Relaxed structures: MoW3Te8

The amount of Bi in MoW3Te8 was varied, by putting it in place of one Te atom (site 2 of 4) in cells of 24 and 12 atoms. In each cell the atoms and the lattice relaxed.

MoW3Te8 (Imm2), relaxed in r2SCAN+rVV10 (VASP):
{"group": "Imm2", "cell": {"a": 3.546, "b": 28.454, "c": 6.142}, "sites": [["Mo", "2b", 0, 0.5, 0.3324], ["Te", "4d", 0, 0.0633, 0.6669], ["Te", "4d", 0, 0.1867, 0.3334], ["Te", "4d", 0, 0.3133, 0.3334], ["Te", "4d", 0, 0.4369, 0.6663], ["W", "2a", 0, 0, 0.3343], ["W", "4d", 0, 0.25, 0.6667]]}

Bi substituting for Te (site 2 of 4) in MoW3Te8 (Imm2), 6.25% Bi, relaxed in r2SCAN+rVV10 (VASP):
24
Lattice="3.5479 -6.1211 -0.0073 -3.5483 -6.1212 -0.0042 1.7799 3.0454 -14.3087" pbc="T T T"
Te 1.778 -5.107 -12.549
Te 3.552 -2.051 -12.544
Te 0.003 -2.049 -12.546
Te 1.777 1.015 -12.542
W 1.78 -7.153 -10.748
W 0.005 -4.09 -10.743
W 3.551 -4.093 -10.74
W 1.776 -1.033 -10.742
Te 0.005 -8.169 -8.943
Te -1.766 -5.114 -8.941
Te 1.775 -5.114 -8.942
Te 0.005 -2.049 -8.933
Bi 3.549 -4.091 -5.604
Te 0.001 -4.089 -5.424
Te 1.779 -7.141 -5.32
Te 1.771 -1.02 -5.313
W 0.003 -8.255 -3.556
Mo -1.759 -5.015 -3.552
Mo 1.762 -5.016 -3.554
W 0 -2.139 -3.56
Te -1.77 -7.142 -1.808
Te 1.775 -7.142 -1.808
Te 0.002 -10.216 -1.729
Te 0.002 -4.09 -1.699

Bi substituting for Te (site 2 of 4) in MoW3Te8 (Imm2), 6.25% Bi, relaxed in rev-vdW-DF2 (VASP):
24
Lattice="3.528 -6.1086 -0.0061 -3.5274 -6.1082 -0.0026 1.7704 3.042 -14.1654" pbc="T T T"
Te 1.77 -5.099 -12.462
Te 0.005 -2.046 -12.464
Te 3.532 -2.048 -12.46
Te 1.767 1.009 -12.46
W 1.773 -7.139 -10.64
W 0.005 -4.079 -10.636
W 3.534 -4.084 -10.632
W 1.765 -1.03 -10.635
Te 0.006 -8.151 -8.812
Te -1.754 -5.104 -8.808
Te 1.766 -5.104 -8.811
Te 0.006 -2.047 -8.8
Bi 3.529 -4.079 -5.585
Te 0.001 -4.076 -5.357
Te 1.766 -7.124 -5.334
Te 1.764 -1.016 -5.327
W 0.003 -8.193 -3.516
Mo -1.779 -5.056 -3.512
Mo 1.782 -5.058 -3.514
W 0 -2.063 -3.522
Te 0.002 -10.189 -1.679
Te -1.755 -7.121 -1.717
Te 1.76 -7.12 -1.716
Te 0.003 -4.085 -1.689

Bi substituting for Te (site 2 of 4) in MoW3Te8 (Imm2), 12.5% Bi, relaxed in r2SCAN+rVV10 (VASP):
12
Lattice="-3.5202 0 0 0 6.1177 0.0024 1.7601 -3.0648 -14.4413" pbc="T T T"
Te 0 -2.049 -12.658
Te -1.76 1.015 -12.655
W -1.76 -1.028 -10.85
W 0 2.035 -10.842
Te -1.76 1.005 -9.04
Te 0 4.075 -9.032
Bi 0 2.055 -5.652
Te -1.76 -1.017 -5.317
W 0 3.967 -3.554
Mo -1.76 1.113 -3.537
Te -1.76 5.116 -1.801
Te 0 2.031 -1.697

Bi substituting for Te (site 2 of 4) in MoW3Te8 (Imm2), 12.5% Bi, relaxed in rev-vdW-DF2 (VASP):
12
Lattice="-3.5099 0 0 0 6.1062 0.0027 1.755 -3.0598 -14.3069" pbc="T T T"
Te 0 -2.048 -12.581
Te -1.755 1.012 -12.578
W -1.755 -1.029 -10.752
W 0 2.031 -10.743
Te -1.755 1 -8.921
Te 0 4.065 -8.91
Bi 0 2.05 -5.633
Te -1.755 -1.011 -5.299
Mo -1.755 1.108 -3.5
W 0 3.964 -3.519
Te -1.755 5.109 -1.745
Te 0 2.027 -1.643
